Relaxed structures: NbNi2Zn3

Films of NbNi2Zn3 were cut with (110) or (101) faces. Each has the bulk's composition, and bare surfaces. Indices refer to the conventional cell of the ordered crystal (P4/mmm). The in-plane lattice was held at the bulk's, and all atoms relaxed.

NbNi2Zn3 (P4/mmm), relaxed in PBEsol:
{"group": "P4/mmm", "cell": {"a": 2.833, "c": 9.579}, "sites": [["Nb", "1a", 0, 0, 0], ["Ni", "2g", 0, 0, 0.3516], ["Zn", "1d", 0.5, 0.5, 0.5], ["Zn", "2h", 0.5, 0.5, 0.2009]]}

The (110) surface of NbNi2Zn3 (P4/mmm), 8.1 Å film, relaxed in r2SCAN:
24
Lattice="9.6252 0 0 0 4.0242 0 0 0 19.0617" pbc="T T F"
Zn 1.998 0 6.414
Zn 4.813 0 6.364
Zn 7.627 0 6.414
Nb 0 2.012 6.58
Ni 3.403 2.012 6.66
Ni 6.222 2.012 6.66
Nb 0 0 8.428
Ni 3.397 0 8.459
Ni 6.228 0 8.459
Zn 1.941 2.012 8.577
Zn 4.813 2.012 8.609
Zn 7.684 2.012 8.577
Zn 1.941 0 10.484
Zn 4.813 0 10.453
Zn 7.684 0 10.484
Nb 0 2.012 10.634
Ni 3.397 2.012 10.603
Ni 6.228 2.012 10.603
Ni 3.403 0 12.402
Ni 6.222 0 12.402
Nb 0 0 12.482
Zn 1.998 2.012 12.647
Zn 7.627 2.012 12.647
Zn 4.813 2.012 12.698

The (110) surface of NbNi2Zn3 (P4/mmm), 8.1 Å film, relaxed in PBEsol:
24
Lattice="9.5798 0 0 0 4.0067 0 0 0 19.0617" pbc="T T F"
Zn 1.971 0 6.417
Zn 4.79 0 6.356
Zn 7.608 0 6.417
Nb 0 2.003 6.603
Ni 3.379 2.003 6.675
Ni 6.2 2.003 6.675
Nb 0 0 8.441
Ni 3.375 0 8.445
Ni 6.205 0 8.445
Zn 1.925 2.003 8.592
Zn 4.79 2.003 8.623
Zn 7.655 2.003 8.592
Zn 4.79 0 10.439
Zn 1.925 0 10.47
Zn 7.655 0 10.47
Nb 0 2.003 10.621
Ni 3.375 2.003 10.617
Ni 6.205 2.003 10.617
Ni 3.379 0 12.387
Ni 6.2 0 12.387
Nb 0 0 12.459
Zn 1.971 2.003 12.645
Zn 7.608 2.003 12.645
Zn 4.79 2.003 12.705

The (101) surface of NbNi2Zn3 (P4/mmm), 10.9 Å film, relaxed in r2SCAN:
24
Lattice="10.0367 0 0 0 2.8455 0 0 0 23.1275" pbc="T T F"
Ni 6.486 0 6.642
Zn 1.264 1.423 6.714
Zn 4.366 1.423 7.205
Nb 8.998 0 7.466
Ni 2.552 0 8.237
Zn 6.848 1.423 8.492
Ni 4.954 0 9.169
Zn 0.682 1.423 9.302
Nb 8.481 0 10.229
Zn 3.246 1.423 10.192
Zn 6.05 1.423 10.918
Ni 1.496 0 11.189
Ni 4.312 0 11.939
Zn 9.795 1.423 12.21
Nb 7.364 0 12.899
Zn 2.562 1.423 12.936
Zn 5.127 1.423 13.826
Ni 0.854 0 13.958
Zn 8.997 1.423 14.636
Ni 3.256 0 14.89
Nb 6.847 0 15.662
Zn 1.442 1.423 15.922
Zn 4.544 1.423 16.413
Ni 9.359 0 16.486

The (101) surface of NbNi2Zn3 (P4/mmm), 10.9 Å film, relaxed in PBEsol:
24
Lattice="9.9897 0 0 0 2.8332 0 0 0 23.1275" pbc="T T F"
Ni 6.474 0 6.66
Zn 1.251 1.417 6.726
Zn 4.358 1.417 7.202
Nb 8.961 0 7.494
Ni 2.547 0 8.241
Zn 6.83 1.417 8.514
Ni 4.929 0 9.171
Zn 0.678 1.417 9.304
Nb 8.449 0 10.246
Zn 3.226 1.417 10.199
Zn 6.035 1.417 10.911
Ni 1.473 0 11.192
Ni 4.308 0 11.935
Zn 9.735 1.417 12.217
Nb 7.322 0 12.881
Zn 2.555 1.417 12.929
Zn 5.102 1.417 13.823
Ni 0.852 0 13.957
Zn 8.941 1.417 14.614
Ni 3.234 0 14.887
Nb 6.81 0 15.633
Zn 1.423 1.417 15.925
Zn 4.53 1.417 16.401
Ni 9.297 0 16.468
